Relaxed structures: ScAg2In

In ScAg2In, one Ag atom in 16 was replaced by Cu, Zn or Au. All runs used one cell of 32 atoms, in which the atoms and the lattice relaxed.

ScAg2In (Fm-3m), relaxed in HSE06:
{"group": "Fm-3m", "cell": {"a": 6.766}, "sites": [["Ag", "8c", 0.25, 0.25, 0.25], ["In", "4b", 0, 0, 0.5], ["Sc", "4a", 0, 0, 0]]}

Cu substituting for Ag in ScAg2In (Fm-3m), 1 in 16, relaxed in r2SCAN:
{"group": "F-43m", "cell": {"a": 13.438}, "sites": [["Ag", "4b", 0, 0, 0.5], ["Ag", "4c", 0.25, 0.25, 0.25], ["Ag", "4d", 0.25, 0.25, 0.75], ["Ag", "24f", 0, 0, 0.2522], ["Ag", "24g", 0.0003, 0.25, 0.25], ["Cu", "4a", 0, 0, 0], ["In", "16e", 0.1222, 0.1222, 0.8778], ["In", "16e", 0.1256, 0.1256, 0.3744], ["Sc", "16e", 0.1217, 0.1217, 0.1217], ["Sc", "16e", 0.1255, 0.1255, 0.6255]]}

Cu substituting for Ag in ScAg2In (Fm-3m), 1 in 16, relaxed in PBEsol:
{"group": "F-43m", "cell": {"a": 13.318}, "sites": [["Ag", "4b", 0, 0, 0.5], ["Ag", "4c", 0.25, 0.25, 0.25], ["Ag", "4d", 0.25, 0.25, 0.75], ["Ag", "24f", 0, 0, 0.252], ["Ag", "24g", 0.0003, 0.25, 0.25], ["Cu", "4a", 0, 0, 0], ["In", "16e", 0.1223, 0.1223, 0.8777], ["In", "16e", 0.1255, 0.1255, 0.3745], ["Sc", "16e", 0.1219, 0.1219, 0.1219], ["Sc", "16e", 0.1255, 0.1255, 0.6255]]}

Cu substituting for Ag in ScAg2In (Fm-3m), 1 in 16, relaxed in HSE06:
{"group": "F-43m", "cell": {"a": 13.492}, "sites": [["Ag", "4b", 0, 0, 0.5], ["Ag", "4c", 0.25, 0.25, 0.25], ["Ag", "4d", 0.25, 0.25, 0.75], ["Ag", "24f", 0, 0, 0.2516], ["Ag", "24g", 0.0003, 0.25, 0.25], ["Cu", "4a", 0, 0, 0], ["In", "16e", 0.1224, 0.1224, 0.8776], ["In", "16e", 0.1254, 0.1254, 0.3746], ["Sc", "16e", 0.1221, 0.1221, 0.1221], ["Sc", "16e", 0.1254, 0.1254, 0.6254]]}

Zn substituting for Ag in ScAg2In (Fm-3m), 1 in 16, relaxed in r2SCAN:
{"group": "F-43m", "cell": {"a": 13.46}, "sites": [["Ag", "4b", 0, 0, 0.5], ["Ag", "4c", 0.25, 0.25, 0.25], ["Ag", "4d", 0.25, 0.25, 0.75], ["Ag", "24f", 0, 0, 0.2515], ["Ag", "24g", 0.0005, 0.25, 0.25], ["In", "16e", 0.1242, 0.1242, 0.8758], ["In", "16e", 0.1253, 0.1253, 0.3747], ["Sc", "16e", 0.1236, 0.1236, 0.1236], ["Sc", "16e", 0.1253, 0.1253, 0.6253], ["Zn", "4a", 0, 0, 0]]}

Zn substituting for Ag in ScAg2In (Fm-3m), 1 in 16, relaxed in PBEsol:
{"group": "F-43m", "cell": {"a": 13.341}, "sites": [["Ag", "4b", 0, 0, 0.5], ["Ag", "4c", 0.25, 0.25, 0.25], ["Ag", "4d", 0.25, 0.25, 0.75], ["Ag", "24f", 0, 0, 0.2513], ["Ag", "24g", 0.0006, 0.25, 0.25], ["In", "16e", 0.1243, 0.1243, 0.8757], ["In", "16e", 0.1252, 0.1252, 0.3748], ["Sc", "16e", 0.1237, 0.1237, 0.1237], ["Sc", "16e", 0.1253, 0.1253, 0.6253], ["Zn", "4a", 0, 0, 0]]}

Zn substituting for Ag in ScAg2In (Fm-3m), 1 in 16, relaxed in HSE06:
{"group": "F-43m", "cell": {"a": 13.513}, "sites": [["Ag", "4b", 0, 0, 0.5], ["Ag", "4c", 0.25, 0.25, 0.25], ["Ag", "4d", 0.25, 0.25, 0.75], ["Ag", "24f", 0, 0, 0.2511], ["Ag", "24g", 0.0005, 0.25, 0.25], ["In", "16e", 0.1244, 0.1244, 0.8756], ["In", "16e", 0.1252, 0.1252, 0.3748], ["Sc", "16e", 0.1241, 0.1241, 0.1241], ["Sc", "16e", 0.1251, 0.1251, 0.6251], ["Zn", "4a", 0, 0, 0]]}

Au substituting for Ag in ScAg2In (Fm-3m), 1 in 16, relaxed in r2SCAN:
{"group": "F-43m", "cell": {"a": 13.48}, "sites": [["Ag", "4b", 0, 0, 0.5], ["Ag", "4c", 0.25, 0.25, 0.25], ["Ag", "4d", 0.25, 0.25, 0.75], ["Ag", "24f", 0, 0, 0.2531], ["Ag", "24g", 0.0007, 0.25, 0.25], ["Au", "4a", 0, 0, 0], ["In", "16e", 0.1254, 0.1254, 0.8746], ["In", "16e", 0.1257, 0.1257, 0.3743], ["Sc", "16e", 0.1228, 0.1228, 0.1228], ["Sc", "16e", 0.1252, 0.1252, 0.6252]]}

Au substituting for Ag in ScAg2In (Fm-3m), 1 in 16, relaxed in PBEsol:
{"group": "F-43m", "cell": {"a": 13.359}, "sites": [["Ag", "4b", 0, 0, 0.5], ["Ag", "4c", 0.25, 0.25, 0.25], ["Ag", "4d", 0.25, 0.25, 0.75], ["Ag", "24f", 0, 0, 0.2525], ["Ag", "24g", 0.0006, 0.25, 0.25], ["Au", "4a", 0, 0, 0], ["In", "16e", 0.1254, 0.1254, 0.8746], ["In", "16e", 0.1256, 0.1256, 0.3744], ["Sc", "16e", 0.1231, 0.1231, 0.1231], ["Sc", "16e", 0.1251, 0.1251, 0.6251]]}

Au substituting for Ag in ScAg2In (Fm-3m), 1 in 16, relaxed in HSE06:
{"group": "F-43m", "cell": {"a": 13.529}, "sites": [["Ag", "4b", 0, 0, 0.5], ["Ag", "4c", 0.25, 0.25, 0.25], ["Ag", "4d", 0.25, 0.25, 0.75], ["Ag", "24f", 0, 0, 0.2528], ["Ag", "24g", 0.0006, 0.25, 0.25], ["Au", "4a", 0, 0, 0], ["In", "16e", 0.1252, 0.1252, 0.8748], ["In", "16e", 0.1256, 0.1256, 0.3744], ["Sc", "16e", 0.1228, 0.1228, 0.1228], ["Sc", "16e", 0.1252, 0.1252, 0.6252]]}
